Relaxed structures from a DFT study of interstitial Ru in HfSiO4 (I41/amd)

They can include metastable forms and reference structures, such as a clean host or a free molecule. Learned potentials proposed many of the starting structures, and made any amorphous part.

A periodic cell (Hf16O64RuSi16, charge +2), relaxed in r2SCAN:
97
Lattice="6.5812 -6.5812 5.9708 6.5812 6.5812 5.9708 -6.5812 -6.5812 5.9708" pbc="T T T"
Ru 1.637 0.1 1.491
O -1.221 -1.725 2.643
O 1.243 -1.589 2.685
Si -0.03 -1.641 3.743
Hf 3.362 1.659 3.747
O 3.318 -0.44 4.12
O 3.312 -2.877 4.159
O 0.032 -2.865 4.796
O -0.039 -0.406 4.796
Hf 0.02 -4.942 5.197
Si 3.288 -1.641 5.226
O -2.069 -4.849 5.524
O 2.055 -4.953 5.639
O 4.463 -4.94 5.609
O 2.056 1.624 5.563
O 4.497 1.649 5.627
O -4.568 -5.041 5.927
O 2.064 -1.642 6.292
O 4.501 -1.634 6.304
Hf 6.438 4.825 6.645
Si -3.125 -4.856 6.711
Si 3.267 -4.944 6.72
Hf -0.008 -1.658 6.72
Hf 6.574 -1.638 6.712
Si 3.254 1.635 6.676
O -0.029 -6.158 7.116
O -0.013 -3.728 7.122
O 6.438 -3.713 7.091
O 6.588 0.414 7.111
O 6.606 2.834 7.107
O 6.21 -6.17 7.181
O -2.938 -6.167 7.74
O 3.303 -6.158 7.801
O -3.166 -3.713 7.828
O 3.287 -3.729 7.797
O 3.26 0.425 7.766
O 3.245 2.847 7.765
Hf 3.269 -8.229 8.211
Si 0.007 -4.945 8.198
Si 6.396 -4.857 8.208
Hf 3.279 -1.66 8.197
Si 6.595 1.621 8.189
Hf -3.163 -8.337 8.272
O -1.167 -8.281 8.628
O 1.234 -8.215 8.617
O 5.346 -1.663 8.63
O 7.78 -1.675 8.608
O -1.226 -1.636 8.616
O 1.209 -1.641 8.625
O 7.837 -5.038 8.995
O 5.365 1.635 9.235
O 1.219 -4.954 9.278
O -1.188 -4.939 9.309
O 7.793 1.627 9.286
O 5.34 -4.848 9.394
Hf 3.329 1.639 9.609
Si 0.043 -8.242 9.71
Hf 3.252 -4.944 9.724
Si 6.571 -1.668 9.698
Si -0.014 -1.641 9.693
Hf 9.853 1.615 9.713
O 3.237 -9.479 10.117
O 3.301 -7.027 10.114
O 3.241 -2.864 10.121
O 9.822 -2.878 10.109
O 3.311 -0.405 10.122
O 9.849 -0.445 10.11
O 0.031 -9.461 10.779
O 0.005 -7.025 10.778
O -0.035 -2.878 10.76
O 6.62 -2.897 10.772
O -0.042 -0.439 10.799
O 6.557 -0.448 10.775
Hf -0.089 -11.503 11.171
Si 3.284 -8.249 11.19
Hf 0.006 -4.966 11.176
Si 9.813 -1.662 11.179
Si 3.304 -1.64 11.175
Hf 6.525 -4.945 11.28
O 2.064 -4.953 11.605
O 4.491 -4.944 11.655
O 2.032 -1.588 12.235
O 2.074 -8.258 12.28
O 4.51 -8.245 12.258
O 4.497 -1.722 12.273
O 11.022 -1.7 12.262
O 8.622 -1.634 12.273
Si 3.262 -4.961 12.701
Hf 6.586 -1.648 12.683
O 6.596 -6.156 13.122
O 6.611 -3.733 13.123
O 3.267 -6.168 13.778
O 3.25 -3.748 13.783
Hf 3.284 -8.219 14.172
Si 6.602 -4.946 14.21
O 7.799 -4.957 15.325
O 5.36 -4.933 15.262

A periodic cell (Hf16O64RuSi16, charge +4, atomic moments summing to 1.9 μB), relaxed in r2SCAN:
97
Lattice="6.5812 -6.5812 5.9708 6.5812 6.5812 5.9708 -6.5812 -6.5812 5.9708" pbc="T T T"
Ru 1.635 0.115 1.491
O -1.2 -1.738 2.622
O 1.278 -1.474 2.686
Si -0.033 -1.617 3.744
Hf 3.412 1.683 3.792
O 3.339 -0.439 4.109
O 3.329 -2.879 4.167
O 0.062 -2.853 4.774
O -0.042 -0.381 4.79
Hf 0.03 -4.94 5.189
Si 3.295 -1.631 5.234
O -2.08 -4.848 5.507
O 2.059 1.623 5.533
O 2.054 -4.956 5.643
O 4.458 -4.965 5.619
O 4.505 1.668 5.63
O -4.59 -5.128 6.06
O 2.067 -1.635 6.292
O 4.509 -1.631 6.306
Hf 6.354 4.762 6.605
Si 3.257 -4.944 6.731
Si -3.07 -4.84 6.724
Hf -0.002 -1.657 6.723
Hf 6.574 -1.629 6.726
Si 3.243 1.639 6.665
O -0.048 -6.157 7.109
O -0.017 -3.728 7.112
O 6.414 -3.729 7.068
O 6.593 0.414 7.106
O 6.636 2.833 7.106
O 6.266 -6.217 7.207
O -2.994 -6.219 7.712
O 3.321 -6.157 7.809
O 3.29 -3.729 7.806
O 3.258 0.432 7.754
O 3.238 2.854 7.75
O -3.14 -3.73 7.85
Hf 3.261 -8.221 8.222
Si 0.016 -4.944 8.187
Si 6.343 -4.838 8.195
Hf 3.276 -1.658 8.195
Si 6.608 1.613 8.186
Hf -3.077 -8.402 8.311
O -1.135 -8.285 8.638
O 1.247 -8.199 8.613
O 5.34 -1.674 8.633
O 7.775 -1.692 8.606
O -1.234 -1.63 8.612
O 1.207 -1.635 8.625
O 7.861 -5.125 8.862
O 5.377 1.648 9.224
O -1.185 -4.965 9.299
O 1.219 -4.956 9.275
O 7.797 1.623 9.289
O 5.352 -4.847 9.411
Hf 3.356 1.645 9.557
Si 0.079 -8.237 9.72
Hf 3.243 -4.94 9.729
Si 6.566 -1.673 9.7
Si -0.02 -1.631 9.683
Hf 9.833 1.594 9.719
O 3.234 -9.486 10.113
O 3.308 -7.03 10.115
O 3.212 -2.852 10.143
O 9.805 -2.878 10.11
O 3.315 -0.381 10.13
O 9.839 -0.445 10.104
O -0.055 -2.879 10.75
O 0.05 -9.46 10.778
O 0.016 -7.027 10.786
O 6.623 -2.905 10.775
O -0.063 -0.439 10.809
O 6.548 -0.449 10.774
Hf -0.139 -11.479 11.126
Si 3.29 -8.255 11.189
Hf 0.022 -4.987 11.17
Si 9.777 -1.656 11.169
Si 3.305 -1.618 11.176
Hf 6.5 -4.934 11.331
O 2.059 -4.959 11.6
O 4.479 -4.934 11.665
O 1.996 -1.481 12.236
O 2.08 -8.274 12.282
O 4.516 -8.255 12.257
O 4.476 -1.74 12.295
O 10.992 -1.704 12.25
O 8.609 -1.618 12.277
Si 3.248 -4.97 12.703
Hf 6.595 -1.639 12.666
O 6.598 -6.148 13.134
O 6.618 -3.727 13.139
O 3.262 -6.169 13.783
O 3.22 -3.75 13.784
Hf 3.282 -8.211 14.164
Si 6.613 -4.942 14.224
O 5.351 -4.913 15.258
O 7.796 -4.957 15.357

A periodic cell (Hf16O64RuSi16), relaxed in r2SCAN:
97
Lattice="6.5812 -6.5812 5.9708 6.5812 6.5812 5.9708 -6.5812 -6.5812 5.9708" pbc="T T T"
Ru 1.767 0.192 1.642
O -1.203 -1.647 2.638
O 1.209 -1.912 2.698
Si -0.012 -1.714 3.747
Hf 3.369 1.624 3.71
O 3.337 -2.892 4.194
O 3.319 -0.456 4.201
O 0.027 -0.445 4.768
O -0.071 -2.888 4.863
Hf -0.065 -4.959 5.25
Si 3.298 -1.67 5.269
O -4.496 -4.538 5.419
O -2.136 -4.966 5.621
O 4.478 -4.924 5.627
O 2.053 1.623 5.603
O 4.497 1.641 5.638
O 2.041 -4.94 5.657
O 2.062 -1.68 6.318
O 4.507 -1.643 6.348
Si -3.424 -4.916 6.668
Si 3.271 -4.924 6.721
Hf -0.01 -1.668 6.728
Hf 6.584 -1.628 6.715
Si 3.261 1.638 6.697
Hf 6.522 4.867 6.717
O -0.019 -3.731 7.149
O 6.504 -3.683 7.103
O 6.576 0.416 7.142
O 6.541 2.826 7.119
O -0.003 -6.165 7.158
O 6.302 -6.13 7.157
O 3.299 -6.138 7.805
O -3.243 -3.719 7.801
O 3.286 -3.711 7.814
O 3.267 0.425 7.775
O 3.265 2.866 7.766
O -2.819 -6.175 7.907
Hf 3.304 -8.207 8.206
Si 0.005 -4.94 8.226
Si 6.448 -4.846 8.201
Hf 3.285 -1.628 8.231
Si 6.572 1.628 8.224
Hf -3.199 -8.296 8.308
O -1.151 -8.275 8.623
O 1.256 -8.224 8.638
O 7.791 -1.653 8.612
O -1.216 -1.644 8.65
O 1.209 -1.635 8.627
O 5.354 -1.655 8.657
O 7.799 -4.963 9.152
O 1.23 -4.941 9.295
O 5.355 1.64 9.292
O 7.781 1.631 9.305
O -1.157 -4.871 9.359
O 5.337 -4.854 9.352
Si 0.041 -8.224 9.71
Hf 3.26 -4.915 9.732
Si 6.589 -1.661 9.71
Si 0.008 -1.631 9.719
Hf 9.845 1.618 9.723
Hf 3.274 1.707 9.681
O 3.396 -9.367 10.047
O 3.293 -6.966 10.134
O 9.86 -2.88 10.114
O 3.284 -0.395 10.124
O 9.858 -0.446 10.122
O 3.234 -2.837 10.155
O -0.028 -9.429 10.781
O 0.011 -7.002 10.781
O 6.634 -2.895 10.767
O 0.03 -2.85 10.803
O 6.576 -0.452 10.799
O 0.016 -0.42 10.808
Hf -0.001 -11.487 11.148
Si 3.309 -8.207 11.185
Hf 6.559 -4.962 11.22
Hf -0.001 -4.937 11.213
Si 9.851 -1.666 11.19
Si 3.317 -1.6 11.206
O 2.063 -4.926 11.632
O 4.497 -4.942 11.634
O 2.075 -8.241 12.248
O 4.509 -8.208 12.284
O 4.529 -1.699 12.272
O 11.07 -1.672 12.264
O 8.648 -1.645 12.277
O 2.088 -1.526 12.31
Si 3.281 -4.958 12.709
Hf 6.591 -1.657 12.695
O 6.536 -6.169 13.077
O 6.571 -3.738 13.088
O 3.269 -6.179 13.775
O 3.292 -3.753 13.793
Hf 3.291 -8.256 14.175
Si 6.548 -4.957 14.161
O 7.773 -4.978 15.207
O 5.349 -4.95 15.261

A periodic cell (Hf16O64RuSi16, charge -2), relaxed in r2SCAN:
97
Lattice="6.5812 -6.5812 5.9708 6.5812 6.5812 5.9708 -6.5812 -6.5812 5.9708" pbc="T T T"
Ru 1.629 0.155 1.484
O -1.205 -1.645 2.62
O 1.215 -1.858 2.673
Si -0.012 -1.672 3.722
Hf 3.22 1.603 3.655
O 3.313 -2.896 4.168
O 3.261 -0.471 4.169
O -0.058 -2.869 4.828
O 0.044 -0.435 4.776
Hf -0.076 -4.942 5.24
Si 3.285 -1.678 5.242
O -2.16 -4.984 5.621
O 2.036 -4.942 5.649
O 4.465 -4.914 5.59
O 4.496 1.593 5.622
O 2.051 1.551 5.697
O 2.065 -1.693 6.312
O 4.5 -1.652 6.317
Si -3.509 -4.914 6.639
Si 3.284 -4.94 6.696
Hf -0.015 -1.652 6.696
Hf 6.577 -1.695 6.721
Si 3.297 1.598 6.71
Hf 6.512 4.867 6.656
O 6.199 -6.186 7.035
O -0.006 -6.162 7.145
O -0.034 -3.733 7.129
O 6.54 -3.714 7.148
O 6.589 0.383 7.141
O 6.516 2.8 7.1
O 3.282 -6.161 7.774
O -3.271 -3.717 7.775
O 3.31 -3.731 7.789
O 3.328 0.395 7.802
O 3.293 2.841 7.767
O -2.939 -6.181 7.88
Hf 3.308 -8.225 8.186
Si -0.007 -4.941 8.222
Hf 3.288 -1.652 8.22
Si 6.58 1.611 8.206
Hf -3.24 -8.298 8.259
Si 6.783 -4.91 8.282
O -1.178 -8.269 8.63
O 1.243 -8.26 8.641
O -1.226 -1.656 8.598
O 1.209 -1.695 8.605
O 5.351 -1.633 8.633
O 7.783 -1.665 8.652
O 5.436 -4.982 9.3
O -1.19 -4.918 9.327
O 1.24 -4.941 9.27
O 5.368 1.632 9.29
O 7.797 1.649 9.278
O 7.742 -4.385 9.564
Si 0.023 -8.265 9.716
Hf 3.353 -4.94 9.678
Si -0.011 -1.68 9.673
Si 6.554 -1.637 9.724
Hf 9.877 1.613 9.705
Hf 3.281 1.696 9.682
O 3.442 -9.356 10.009
O 3.275 -6.977 10.114
O 3.332 -2.868 10.089
O 9.914 -2.882 10.099
O 9.843 -0.453 10.113
O 3.227 -0.434 10.143
O -0.04 -2.898 10.748
O 0.011 -0.474 10.746
O -0.056 -9.465 10.792
O 0.013 -7.035 10.775
O 6.58 -0.396 10.776
O 6.413 -2.776 10.879
Si 3.3 -8.218 11.165
Hf -0.016 -4.969 11.184
Hf 6.575 -4.887 11.208
Si 3.286 -1.672 11.196
Si 9.831 -1.682 11.174
Hf 0.062 -11.565 11.272
O 2.119 -10.959 11.327
O 2.059 -4.932 11.611
O 4.488 -4.95 11.6
O 2.071 -8.245 12.237
O 2.062 -1.86 12.248
O 8.611 -1.678 12.248
O 4.502 -8.217 12.256
O 11.031 -1.69 12.259
O 4.48 -1.642 12.298
Si 3.276 -4.971 12.683
Hf 6.548 -1.647 12.703
O 6.532 -6.187 13.088
O 6.565 -3.741 13.124
O 3.265 -6.199 13.747
O 3.339 -3.781 13.788
Hf 3.277 -8.275 14.168
Si 6.56 -4.984 14.181
O 7.805 -5.03 15.198
O 5.357 -4.99 15.263

A periodic cell (Hf16O64RuSi16, charge -4), relaxed in r2SCAN:
97
Lattice="6.5812 -6.5812 5.9708 6.5812 6.5812 5.9708 -6.5812 -6.5812 5.9708" pbc="T T T"
O -1.193 -1.637 2.629
O 1.289 -1.932 2.756
Hf 3.231 1.591 3.613
Si 0.028 -1.667 3.711
O 3.332 -2.874 4.174
O 3.32 -0.448 4.216
O -0.08 -2.863 4.835
O 0.051 -0.453 4.801
Hf -0.091 -4.936 5.245
Si 3.304 -1.677 5.255
O 4.398 -4.802 5.509
O -2.16 -5.011 5.611
O 4.508 1.613 5.647
O 2.01 -4.938 5.657
O 2.043 1.571 5.718
O 2.075 -1.698 6.316
O 4.512 -1.669 6.337
Hf 6.443 4.967 6.635
Si -3.518 -5.081 6.688
Si 3.287 -4.939 6.68
Hf -0.013 -1.651 6.691
Hf 6.586 -1.726 6.735
Si 3.299 1.609 6.715
O 5.83 -6.018 6.963
O -0.042 -3.733 7.131
O 6.525 2.82 7.1
O 0.024 -6.161 7.162
O 6.619 -3.733 7.178
O 6.592 0.384 7.155
Ru -4.923 -6.708 7.449
O -3.342 -3.736 7.746
O 3.229 -6.16 7.764
O 3.332 -3.735 7.786
O 3.33 0.39 7.793
O 3.295 2.851 7.774
O -2.65 -6.056 7.971
Hf 3.316 -8.219 8.181
Si 6.769 -5.116 8.209
Si 0.002 -4.934 8.238
Hf 3.29 -1.652 8.228
Si 6.573 1.631 8.199
Hf -3.164 -8.232 8.29
O -1.111 -8.256 8.635
O -1.238 -1.673 8.578
O 1.201 -1.687 8.606
O 5.356 -1.64 8.633
O 1.283 -8.264 8.661
O 7.782 -1.656 8.653
O 5.431 -5.018 9.319
O 1.267 -4.928 9.267
O 5.361 1.645 9.285
O 7.781 1.652 9.285
O -1.13 -4.823 9.389
O 7.732 -4.485 9.529
Si 0.068 -8.252 9.737
Hf 3.37 -4.933 9.674
Si -0.032 -1.676 9.664
Si 6.554 -1.639 9.722
Hf 9.865 1.646 9.69
Hf 3.266 1.693 9.707
O 3.435 -9.358 10.018
O 3.293 -6.978 10.119
O 3.359 -2.859 10.08
O 9.882 -2.871 10.084
O 3.229 -0.449 10.12
O 9.821 -0.436 10.104
O -0.053 -2.876 10.739
O -0.067 -0.445 10.702
O -0.028 -9.454 10.808
O 0.034 -7.016 10.782
O 6.562 -0.398 10.773
O 6.431 -2.782 10.864
Si 3.304 -8.22 11.166
Hf -0.009 -4.927 11.201
Hf 6.592 -4.893 11.175
Si 3.257 -1.665 11.207
Si 9.787 -1.667 11.155
Hf 0.041 -11.578 11.322
O 2.123 -11.027 11.351
O 2.075 -4.93 11.606
O 4.496 -4.935 11.607
O 2.076 -8.239 12.236
O 2.007 -1.944 12.172
O 8.568 -1.68 12.227
O 4.501 -8.224 12.256
O 10.96 -1.658 12.26
O 4.476 -1.639 12.291
Si 3.283 -4.956 12.688
Hf 6.545 -1.644 12.706
O 6.53 -6.191 13.095
O 6.566 -3.73 13.116
O 3.264 -6.202 13.731
O 3.337 -3.769 13.792
Hf 3.27 -8.304 14.156
Si 6.561 -4.974 14.174
O 5.347 -4.971 15.235
O 7.818 -5.017 15.17

A periodic cell (Hf16O64RuSi16, charge -3, atomic moments summing to 0.8 μB), relaxed in r2SCAN:
97
Lattice="6.5812 -6.5812 5.9708 6.5812 6.5812 5.9708 -6.5812 -6.5812 5.9708" pbc="T T T"
Ru 1.613 0.185 1.533
O -1.204 -1.646 2.626
O 1.222 -1.828 2.683
Hf 3.213 1.606 3.643
Si -0.01 -1.661 3.721
O 3.301 -2.901 4.174
O 3.261 -0.467 4.172
O -0.053 -2.861 4.827
O 0.037 -0.428 4.783
Hf -0.069 -4.937 5.24
Si 3.282 -1.676 5.234
O -2.156 -4.996 5.617
O 4.471 -4.924 5.589
O 4.508 1.589 5.644
O 2.034 -4.945 5.652
O 2.047 1.553 5.704
O 2.062 -1.687 6.309
O 4.495 -1.652 6.314
Si -3.516 -4.938 6.636
Hf 6.558 4.883 6.648
Si 3.288 -4.945 6.689
Hf 6.573 -1.685 6.709
Hf -0.012 -1.649 6.698
Si 3.298 1.596 6.712
O -0.006 -6.157 7.146
O 6.18 -6.156 7.069
O -0.04 -3.732 7.127
O 6.593 0.381 7.145
O 6.542 2.795 7.101
O 6.526 -3.691 7.165
O 3.276 -6.158 7.776
O -3.271 -3.712 7.76
O 3.311 -3.733 7.774
O 3.325 0.392 7.804
O 3.291 2.838 7.769
O -2.936 -6.149 7.917
Hf -3.247 -8.297 8.217
Hf 3.319 -8.226 8.174
Si -0.009 -4.937 8.224
Hf 3.288 -1.657 8.216
Si 6.588 1.613 8.205
Si 6.764 -4.885 8.301
O -1.168 -8.263 8.623
O 1.25 -8.261 8.646
O -1.23 -1.658 8.582
O 1.202 -1.699 8.607
O 5.354 -1.614 8.629
O 7.779 -1.661 8.652
O 5.424 -4.971 9.317
O -1.184 -4.914 9.332
O 1.243 -4.933 9.264
O 5.373 1.634 9.288
O 7.797 1.646 9.285
O 7.72 -4.347 9.579
Si 0.025 -8.27 9.716
Hf 3.343 -4.94 9.673
Si -0.026 -1.685 9.669
Si 6.551 -1.63 9.724
Hf 9.891 1.619 9.71
Hf 3.283 1.69 9.683
O 3.45 -9.357 10.003
O 3.287 -6.981 10.11
O 3.386 -2.87 10.051
O 9.912 -2.871 10.097
O 3.203 -0.455 10.14
O 9.839 -0.446 10.111
O -0.063 -2.907 10.729
O -0.022 -0.474 10.73
O -0.047 -9.469 10.794
O 0.011 -7.034 10.772
O 6.581 -0.389 10.774
O 6.394 -2.76 10.888
Si 3.302 -8.222 11.16
Hf -0.022 -4.958 11.185
Hf 6.575 -4.877 11.221
Si 3.263 -1.701 11.196
Si 9.835 -1.672 11.175
Hf 0.106 -11.593 11.316
O 2.136 -10.932 11.325
O 2.066 -4.967 11.595
O 4.486 -4.942 11.606
O 2.075 -8.241 12.234
O 4.505 -8.219 12.248
O 2.065 -2.109 12.182
O 8.605 -1.677 12.241
O 11.025 -1.666 12.266
O 4.471 -1.619 12.29
Si 3.27 -4.976 12.684
Hf 6.546 -1.639 12.711
O 6.536 -6.185 13.094
O 6.57 -3.739 13.128
O 3.261 -6.21 13.74
O 3.346 -3.803 13.801
Hf 3.274 -8.279 14.172
Si 6.563 -4.983 14.19
O 7.815 -5.033 15.198
O 5.355 -4.991 15.254

A periodic cell (Hf16O64RuSi16, charge -1, atomic moments summing to 0.9 μB), relaxed in r2SCAN:
97
Lattice="6.5812 -6.5812 5.9708 6.5812 6.5812 5.9708 -6.5812 -6.5812 5.9708" pbc="T T T"
O -1.225 -1.674 2.642
O 1.218 -1.766 2.665
Si -0.017 -1.654 3.725
Hf 3.252 1.637 3.727
O 3.297 -2.881 4.149
O 3.253 -0.451 4.14
O -0.027 -2.861 4.817
O 0.031 -0.423 4.785
Hf -0.024 -4.931 5.227
Si 3.279 -1.659 5.224
O -4.485 -4.728 5.52
O -2.092 -4.938 5.617
O 2.041 -4.946 5.641
O 4.445 -4.903 5.577
O 4.499 1.603 5.627
O 2.067 1.576 5.695
O 2.068 -1.673 6.303
O 4.499 -1.646 6.296
Hf 6.499 4.868 6.643
Si -3.314 -4.905 6.706
Si 3.276 -4.948 6.7
Hf 6.573 -1.688 6.72
Hf -0.01 -1.646 6.699
Si 3.302 1.606 6.726
O 6.157 -6.17 7.016
O -0.008 -6.154 7.139
O -0.015 -3.724 7.13
O 6.532 -3.716 7.129
O 6.587 0.391 7.136
O 6.531 2.809 7.101
Ru -5.005 -6.412 7.379
O 3.281 -6.17 7.771
O -2.96 -6.148 7.842
O -3.247 -3.705 7.803
O 3.307 -3.738 7.783
O 3.32 0.398 7.815
O 3.298 2.837 7.789
Hf -3.242 -8.31 8.235
Hf 3.289 -8.242 8.201
Si 0.003 -4.936 8.219
Hf 3.288 -1.667 8.208
Si 6.572 1.616 8.201
Si 6.752 -4.913 8.266
O -1.194 -8.261 8.633
O 1.229 -8.243 8.627
O 1.215 -1.689 8.608
O -1.226 -1.649 8.594
O 5.353 -1.632 8.622
O 7.784 -1.665 8.651
O 5.43 -4.977 9.298
O -1.19 -4.919 9.321
O 1.243 -4.945 9.274
O 5.363 1.63 9.286
O 7.793 1.655 9.273
O 7.758 -4.448 9.542
Si 0.018 -8.252 9.708
Hf 3.352 -4.959 9.676
Si -0.012 -1.675 9.668
Si 6.553 -1.635 9.718
Hf 3.28 1.646 9.693
Hf 9.86 1.625 9.695
O 3.315 -9.428 10.077
O 3.283 -7.012 10.108
O 3.343 -2.888 10.078
O 9.907 -2.868 10.111
O 3.244 -0.451 10.149
O 9.844 -0.441 10.116
O -0.047 -2.893 10.745
O -0.005 -0.46 10.734
O -0.019 -9.463 10.779
O 0.011 -7.032 10.777
O 6.578 -0.395 10.772
O 6.433 -2.782 10.865
Hf -0.047 -11.54 11.213
Si 3.285 -8.235 11.181
Hf 0 -4.966 11.18
Hf 6.578 -4.886 11.207
Si 3.29 -1.703 11.187
Si 9.83 -1.666 11.184
O 4.494 -4.957 11.599
O 2.067 -4.946 11.605
O 2.066 -1.887 12.237
O 2.069 -8.253 12.265
O 4.503 -8.228 12.253
O 8.611 -1.67 12.255
O 11.026 -1.691 12.27
O 4.479 -1.645 12.295
Si 3.282 -4.971 12.678
Hf 6.553 -1.638 12.699
O 6.557 -6.175 13.1
O 6.565 -3.728 13.117
O 3.271 -6.188 13.754
O 3.333 -3.776 13.782
Hf 3.279 -8.246 14.178
Si 6.571 -4.963 14.178
O 7.799 -4.976 15.226
O 5.357 -4.968 15.259

A periodic cell (Hf16O64RuSi16, charge +1, atomic moments summing to 1 μB), relaxed in r2SCAN:
97
Lattice="6.5812 -6.5812 5.9708 6.5812 6.5812 5.9708 -6.5812 -6.5812 5.9708" pbc="T T T"
O 1.209 -2.064 2.642
O -1.227 -1.718 2.626
Ru 1.456 -0.039 2.915
Si -0.058 -1.726 3.745
Hf 3.367 1.736 3.745
O 3.351 -2.871 4.138
O 3.202 -0.421 4.142
O -0.098 -0.455 4.826
O -0.044 -2.886 4.86
Hf 0.01 -4.942 5.22
Si 3.272 -1.669 5.222
O 4.534 -4.982 5.641
O -2.061 -4.915 5.597
O 2.09 -4.926 5.624
O 4.5 1.645 5.625
O 2.068 1.654 5.605
O -4.513 -4.938 5.662
O 2.052 -1.671 6.289
O 4.499 -1.6 6.276
Si -3.254 -4.921 6.692
Si 3.304 -4.939 6.707
Hf -0.022 -1.649 6.739
Hf 6.575 -1.611 6.687
Si 3.275 1.643 6.702
Hf 6.567 4.865 6.698
O 6.485 -3.687 7.037
O 0.005 -6.145 7.119
O 0.002 -3.714 7.143
O 6.586 0.42 7.118
O 6.545 2.82 7.078
O 6.619 -6.161 7.305
O -3.151 -6.165 7.742
O 3.299 -6.147 7.798
O -3.247 -3.72 7.789
O 3.303 -3.713 7.775
O 3.275 0.429 7.782
O 3.278 2.862 7.776
Hf -3.206 -8.326 8.143
Hf 3.286 -8.227 8.204
Si 0.014 -4.934 8.203
Si 6.485 -4.774 8.202
Hf 3.283 -1.644 8.201
Si 6.582 1.634 8.196
O -1.191 -8.214 8.598
O 1.228 -8.208 8.602
O 7.79 -1.657 8.609
O -1.218 -1.614 8.634
O 1.214 -1.618 8.629
O 5.359 -1.648 8.609
O 7.782 -4.584 9.238
O -1.19 -4.93 9.298
O 1.224 -4.939 9.283
O 5.339 -4.847 9.317
O 5.367 1.646 9.268
O 7.8 1.649 9.272
Si 0.019 -8.213 9.679
Hf 3.27 -4.935 9.7
Si 0.001 -1.617 9.711
Si 6.575 -1.635 9.69
Hf 3.303 1.649 9.687
Hf 9.872 1.633 9.693
O 3.284 -9.447 10.105
O 3.301 -7.012 10.11
O 3.267 -2.86 10.098
O 9.906 -2.827 10.113
O 3.297 -0.424 10.111
O 9.862 -0.413 10.106
O 0.009 -9.435 10.741
O 0.001 -7.003 10.763
O -0.004 -2.852 10.775
O 6.567 -2.834 10.794
O 0.01 -0.418 10.821
O 6.584 -0.417 10.766
Hf 0.013 -11.487 11.141
Si 3.286 -8.232 11.187
Hf 0.009 -4.94 11.185
Hf 6.55 -4.892 11.227
Si 3.287 -1.649 11.178
Si 9.88 -1.614 11.192
O 4.502 -4.952 11.605
O 2.071 -4.946 11.602
O 4.519 -1.687 12.244
O 2.061 -8.237 12.258
O 4.49 -8.234 12.283
O 2.081 -1.656 12.274
O 8.663 -1.635 12.263
O 11.094 -1.624 12.268
Si 3.289 -4.976 12.675
Hf 6.599 -1.629 12.663
O 6.594 -6.14 13.09
O 6.582 -3.712 13.096
O 3.276 -6.179 13.757
O 3.329 -3.771 13.756
Hf 3.282 -8.223 14.168
Si 6.588 -4.932 14.172
O 5.374 -4.944 15.253
O 7.801 -4.928 15.256

A periodic cell (Hf16O64RuSi16, charge +3, atomic moments summing to 1 μB), relaxed in r2SCAN:
97
Lattice="6.5812 -6.5812 5.9708 6.5812 6.5812 5.9708 -6.5812 -6.5812 5.9708" pbc="T T T"
Ru 1.637 0.103 1.488
O -1.216 -1.725 2.63
O 1.254 -1.54 2.672
Si -0.034 -1.627 3.738
Hf 3.397 1.67 3.759
O 3.323 -0.44 4.115
O 3.32 -2.879 4.165
O 0.046 -2.856 4.78
O -0.033 -0.39 4.789
Hf 0.026 -4.942 5.186
Si 3.292 -1.638 5.231
O -2.079 -4.846 5.506
O 2.053 1.623 5.537
O 2.051 -4.952 5.641
O 4.454 -4.947 5.613
O 4.5 1.654 5.622
O -4.589 -5.111 6.033
O 2.066 -1.641 6.293
O 4.504 -1.631 6.306
Hf 6.388 4.796 6.617
Si -3.083 -4.857 6.722
Si 3.258 -4.943 6.726
Hf -0.007 -1.659 6.72
Hf 6.576 -1.632 6.723
Si 3.246 1.637 6.66
O -0.037 -6.155 7.113
O -0.017 -3.729 7.113
O 6.418 -3.716 7.088
O 6.593 0.416 7.107
O 6.618 2.838 7.104
O 6.221 -6.18 7.176
O -2.948 -6.18 7.742
O 3.239 2.85 7.749
O 3.311 -6.156 7.805
O -3.143 -3.716 7.83
O 3.291 -3.73 7.806
O 3.252 0.429 7.753
Hf 3.263 -8.223 8.213
Si 0.016 -4.943 8.192
Si 6.356 -4.857 8.196
Hf 3.281 -1.661 8.198
Si 6.605 1.621 8.183
Hf -3.114 -8.368 8.302
O -1.15 -8.285 8.636
O 1.24 -8.209 8.615
O 5.341 -1.665 8.636
O 7.777 -1.685 8.609
O -1.23 -1.631 8.613
O 1.208 -1.641 8.624
O 7.862 -5.111 8.885
O 5.373 1.641 9.223
O 1.223 -4.952 9.277
O -1.18 -4.947 9.305
O 7.795 1.63 9.286
O 5.353 -4.845 9.413
Hf 3.351 1.645 9.568
Si 0.062 -8.243 9.718
Hf 3.248 -4.943 9.733
Si 6.568 -1.672 9.702
Si -0.017 -1.638 9.688
Hf 9.842 1.607 9.713
O 3.233 -9.485 10.113
O 3.304 -7.029 10.113
O 3.227 -2.856 10.137
O 9.812 -2.879 10.103
O 3.307 -0.39 10.129
O 9.843 -0.446 10.107
O 0.043 -9.461 10.785
O 0.011 -7.027 10.782
O -0.045 -2.879 10.754
O 6.623 -2.903 10.776
O -0.048 -0.44 10.804
O 6.552 -0.449 10.777
Hf -0.123 -11.492 11.158
Si 3.287 -8.252 11.187
Hf 0.015 -4.974 11.175
Si 9.793 -1.662 11.171
Si 3.308 -1.627 11.18
Hf 6.504 -4.937 11.322
O 2.061 -4.952 11.604
O 4.483 -4.939 11.666
O 2.02 -1.54 12.247
O 2.078 -8.267 12.28
O 4.515 -8.247 12.253
O 4.49 -1.724 12.288
O 11.005 -1.704 12.253
O 8.615 -1.628 12.275
Si 3.251 -4.961 12.706
Hf 6.592 -1.643 12.678
O 6.604 -6.153 13.136
O 6.618 -3.731 13.14
O 3.261 -6.166 13.782
O 3.236 -3.743 13.785
Hf 3.281 -8.212 14.164
Si 6.61 -4.945 14.229
O 5.356 -4.929 15.267
O 7.803 -4.959 15.352
